Relaxed structures: La2Zr2O7

Hydrostatic pressure was applied to La2Zr2O7. The atoms and the lattice relaxed at each pressure.

La2Zr2O7 (Fd-3m), relaxed in vdW-DF-cx (VASP):
{"group": "Fd-3m", "origin": 2, "cell": {"a": 10.767}, "sites": [["La", "16d", 0, 0, 0.5], ["O", "8b", 0.125, 0.125, 0.625], ["O", "48f", 0.0828, 0.375, 0.375], ["Zr", "16c", 0, 0, 0]]}

La2Zr2O7 (Fd-3m), relaxed in MS0 (VASP):
{"group": "Fd-3m", "origin": 2, "cell": {"a": 10.806}, "sites": [["La", "16c", 0, 0, 0], ["O", "8a", 0.125, 0.125, 0.125], ["O", "48f", 0.0819, 0.375, 0.875], ["Zr", "16d", 0, 0, 0.5]]}

La2Zr2O7 (Fd-3m), relaxed in HSE12 (VASP):
{"group": "Fd-3m", "origin": 2, "cell": {"a": 10.767}, "sites": [["La", "16d", 0, 0, 0.5], ["O", "8b", 0.125, 0.125, 0.625], ["O", "48f", 0.0815, 0.375, 0.375], ["Zr", "16c", 0, 0, 0]]}

La2Zr2O7 (Fd-3m), at 6 GPa, relaxed in HSE06 (our DFT code):
{"group": "Fd-3m", "origin": 2, "cell": {"a": 10.666}, "sites": [["La", "16d", 0, 0, 0.5], ["O", "8b", 0.125, 0.125, 0.625], ["O", "48f", 0.0825, 0.375, 0.375], ["Zr", "16c", 0, 0, 0]]}

La2Zr2O7 (Fd-3m), at 6 GPa, relaxed in PBEsol (GPAW):
{"group": "Fd-3m", "origin": 2, "cell": {"a": 10.615}, "sites": [["La", "16d", 0, 0, 0.5], ["O", "8b", 0.125, 0.125, 0.625], ["O", "48f", 0.0835, 0.375, 0.375], ["Zr", "16c", 0, 0, 0]]}

La2Zr2O7 (Fd-3m), at 6 GPa, relaxed in r2SCAN (our DFT code):
{"group": "Fd-3m", "origin": 2, "cell": {"a": 10.696}, "sites": [["La", "16d", 0, 0, 0.5], ["O", "8b", 0.125, 0.125, 0.625], ["O", "48f", 0.0827, 0.375, 0.375], ["Zr", "16c", 0, 0, 0]]}

La2Zr2O7 (Fd-3m), at 6 GPa, relaxed in vdW-DF-cx (VASP):
{"group": "Fd-3m", "origin": 2, "cell": {"a": 10.648}, "sites": [["La", "16d", 0, 0, 0.5], ["O", "8b", 0.125, 0.125, 0.625], ["O", "48f", 0.0839, 0.375, 0.375], ["Zr", "16c", 0, 0, 0]]}

La2Zr2O7 (Fd-3m), at 6 GPa, relaxed in r2SCAN+SOC (our DFT code):
{"group": "Fd-3m", "origin": 2, "cell": {"a": 10.696}, "sites": [["La", "16d", 0, 0, 0.5], ["O", "8b", 0.125, 0.125, 0.625], ["O", "48f", 0.0827, 0.375, 0.375], ["Zr", "16c", 0, 0, 0]]}

La2Zr2O7 (Fd-3m), at 6 GPa, relaxed in MS0 (VASP):
{"group": "Fd-3m", "origin": 2, "cell": {"a": 10.687}, "sites": [["La", "16d", 0, 0, 0.5], ["O", "8b", 0.125, 0.125, 0.625], ["O", "48f", 0.083, 0.375, 0.375], ["Zr", "16c", 0, 0, 0]]}

La2Zr2O7 (Fd-3m), at 6 GPa, relaxed in HSE12 (VASP):
{"group": "Fd-3m", "origin": 2, "cell": {"a": 10.652}, "sites": [["La", "16d", 0, 0, 0.5], ["O", "8b", 0.125, 0.125, 0.625], ["O", "48f", 0.0826, 0.375, 0.375], ["Zr", "16c", 0, 0, 0]]}
